Relaxed structures: Cd3PbS4

In Cd3PbS4, every S atom was replaced by Se or Te. Each began in the structure of Cd3PbS4, and the atoms and the lattice relaxed within its symmetry.

Cd3PbS4 (Pm-3m), relaxed in PBEsol (VASP):
{"group": "Pm-3m", "cell": {"a": 5.535}, "sites": [["Cd", "3d", 0, 0, 0.5], ["Pb", "1b", 0.5, 0.5, 0.5], ["S", "1a", 0, 0, 0], ["S", "3c", 0, 0.5, 0.5]]}

Cd3PbS4 (Pm-3m), relaxed in MS1 (VASP):
{"group": "Pm-3m", "cell": {"a": 5.618}, "sites": [["Cd", "3d", 0, 0, 0.5], ["Pb", "1b", 0.5, 0.5, 0.5], ["S", "1a", 0, 0, 0], ["S", "3c", 0, 0.5, 0.5]]}

Cd3PbS4 (Pm-3m), relaxed in HSE06 (VASP):
{"group": "Pm-3m", "cell": {"a": 5.592}, "sites": [["Cd", "3d", 0, 0, 0.5], ["Pb", "1b", 0.5, 0.5, 0.5], ["S", "1a", 0, 0, 0], ["S", "3c", 0, 0.5, 0.5]]}

Cd3PbSe4 (Pm-3m), unstable to distortion according to a learned potential, relaxed in r2SCAN (VASP):
{"group": "Pm-3m", "cell": {"a": 5.82}, "sites": [["Cd", "3d", 0, 0, 0.5], ["Pb", "1b", 0.5, 0.5, 0.5], ["Se", "1a", 0, 0, 0], ["Se", "3c", 0, 0.5, 0.5]]}

Cd3PbSe4 (Pm-3m), unstable to distortion according to a learned potential, relaxed in PBEsol (VASP):
{"group": "Pm-3m", "cell": {"a": 5.756}, "sites": [["Cd", "3d", 0, 0, 0.5], ["Pb", "1b", 0.5, 0.5, 0.5], ["Se", "1a", 0, 0, 0], ["Se", "3c", 0, 0.5, 0.5]]}

Cd3PbSe4 (Pm-3m), unstable to distortion according to a learned potential, relaxed in MS1 (VASP):
{"group": "Pm-3m", "cell": {"a": 5.822}, "sites": [["Cd", "3d", 0, 0, 0.5], ["Pb", "1b", 0.5, 0.5, 0.5], ["Se", "1a", 0, 0, 0], ["Se", "3c", 0, 0.5, 0.5]]}

Cd3PbSe4 (Pm-3m), unstable to distortion according to a learned potential, relaxed in HSE06 (VASP):
{"group": "Pm-3m", "cell": {"a": 5.814}, "sites": [["Cd", "3d", 0, 0, 0.5], ["Pb", "1b", 0.5, 0.5, 0.5], ["Se", "1a", 0, 0, 0], ["Se", "3c", 0, 0.5, 0.5]]}

Cd3PbSe4 (Pm-3m), unstable to distortion according to a learned potential, relaxed in LDA (SIESTA):
{"group": "Pm-3m", "cell": {"a": 5.726}, "sites": [["Cd", "3d", 0, 0, 0.5], ["Pb", "1b", 0.5, 0.5, 0.5], ["Se", "1a", 0, 0, 0], ["Se", "3c", 0, 0.5, 0.5]]}

Cd3PbTe4 (Pm-3m), unstable to distortion according to a learned potential, relaxed in r2SCAN (VASP):
{"group": "Pm-3m", "cell": {"a": 6.199}, "sites": [["Cd", "3d", 0, 0, 0.5], ["Pb", "1b", 0.5, 0.5, 0.5], ["Te", "1a", 0, 0, 0], ["Te", "3c", 0, 0.5, 0.5]]}

Cd3PbTe4 (Pm-3m), unstable to distortion according to a learned potential, relaxed in MS1 (VASP):
{"group": "Pm-3m", "cell": {"a": 6.16}, "sites": [["Cd", "3d", 0, 0, 0.5], ["Pb", "1b", 0.5, 0.5, 0.5], ["Te", "1a", 0, 0, 0], ["Te", "3c", 0, 0.5, 0.5]]}

Cd3PbTe4 (Pm-3m), unstable to distortion according to a learned potential, relaxed in HSE06 (VASP):
{"group": "Pm-3m", "cell": {"a": 6.187}, "sites": [["Cd", "3d", 0, 0, 0.5], ["Pb", "1b", 0.5, 0.5, 0.5], ["Te", "1a", 0, 0, 0], ["Te", "3c", 0, 0.5, 0.5]]}

Cd3PbTe4 (Pm-3m), unstable to distortion according to a learned potential, relaxed in LDA (SIESTA):
{"group": "Pm-3m", "cell": {"a": 6.079}, "sites": [["Cd", "3d", 0, 0, 0.5], ["Pb", "1b", 0.5, 0.5, 0.5], ["Te", "1a", 0, 0, 0], ["Te", "3c", 0, 0.5, 0.5]]}

Cd3PbSe4 (Pm-3m), held on the lattice of Cd3PbS4, relaxed in r2SCAN (VASP):
{"group": "Pm-3m", "cell": {"a": 5.596}, "sites": [["Cd", "3d", 0, 0, 0.5], ["Pb", "1b", 0.5, 0.5, 0.5], ["Se", "1a", 0, 0, 0], ["Se", "3c", 0, 0.5, 0.5]]}

Cd3PbSe4 (Pm-3m), held on the lattice of Cd3PbS4, relaxed in PBEsol (VASP):
{"group": "Pm-3m", "cell": {"a": 5.535}, "sites": [["Cd", "3d", 0, 0, 0.5], ["Pb", "1b", 0.5, 0.5, 0.5], ["Se", "1a", 0, 0, 0], ["Se", "3c", 0, 0.5, 0.5]]}

Cd3PbSe4 (Pm-3m), held on the lattice of Cd3PbS4, relaxed in MS1 (VASP):
{"group": "Pm-3m", "cell": {"a": 5.618}, "sites": [["Cd", "3d", 0, 0, 0.5], ["Pb", "1b", 0.5, 0.5, 0.5], ["Se", "1a", 0, 0, 0], ["Se", "3c", 0, 0.5, 0.5]]}

Cd3PbSe4 (Pm-3m), held on the lattice of Cd3PbS4, relaxed in HSE06 (VASP):
{"group": "Pm-3m", "cell": {"a": 5.592}, "sites": [["Cd", "3d", 0, 0, 0.5], ["Pb", "1b", 0.5, 0.5, 0.5], ["Se", "1a", 0, 0, 0], ["Se", "3c", 0, 0.5, 0.5]]}

Cd3PbSe4 (Pm-3m), held on the lattice of Cd3PbS4, relaxed in LDA (SIESTA):
{"group": "Pm-3m", "cell": {"a": 5.495}, "sites": [["Cd", "3d", 0, 0, 0.5], ["Pb", "1b", 0.5, 0.5, 0.5], ["Se", "1a", 0, 0, 0], ["Se", "3c", 0, 0.5, 0.5]]}
